Computed properties of TaNbCo3Ni (R3m)

This crystal was built from TaNbCo3Cu (R3m; itself made from TaCo2 by substitution) by replacing Cu by Ni.

Method
The geometry is from r2SCAN (500 eV cutoff) under symmetry constraints. Values from the hybrid HSE06, PBEsol and the machine-learned potential SevenNet-l3i5 follow a separate relaxation.

Computing times, on virtual CPUs of a shared AMD EPYC server
Method | k-points | One run
r2SCAN | 9×9×9 | 77 s on 1 CPU
PBEsol | 9×9×9 | 52 s on 1 CPU
r2SCAN (second run) | 9×9×9 | 65 s on 1 CPU
HSE06 | 7×7×7 | 64 s on 4 CPUs
SevenNet-l3i5 | n/a | under 1 s on 1 CPU
One run is the wall time to compute the 6-atom cell from scratch, at fixed geometry with those k-points, plus any analysis of its bands, orbitals and charges, which differs between methods.

The properties listed below are for a state with no moment on Co or Ni. HSE06 tends to make a metal's bands too wide and its moments too large, so a GGA is often nearer to measurement. The density of states is a broadened average over interpolated bands, and can be 20% or more from the value at the Fermi level itself.

Structure
The crystal is trigonal (R3m). Its primitive cell in fractional coordinates:
a, b, c = 4.705, 4.705, 4.705 Å; α, β, γ = 60.56°, 60.56°, 60.56°
Co 0.6254 0.1246 0.6254
Co 0.1246 0.6254 0.6254
Co 0.6254 0.6254 0.1246
Ni 0.6252 0.6252 0.6252
Nb 0.2506 0.2506 0.2506
Ta 0.9989 0.9989 0.9989

Stability
At 0 K, r2SCAN finds it unstable, with imaginary vibration at the zone centre (down to 78i cm⁻¹).

Properties
Property | r2SCAN | HSE06 | PBEsol | SevenNet-l3i5
Formation energy (eV/atom) | −0.072 | 0.236 | −0.232 | −0.235
Volume per atom (Å³) | 12.43 | 12.39 | 12.28 | 12.76
Bulk modulus (GPa) | n/a | n/a | n/a | 237
Density of states at E_F (states/eV per atom) | 1.25 | 0.61 | 1.35 | n/a
Highest phonon at Γ (cm⁻¹) | 381 | n/a | 387 | 364

It has no band gap in r2SCAN. It has none in HSE06 either.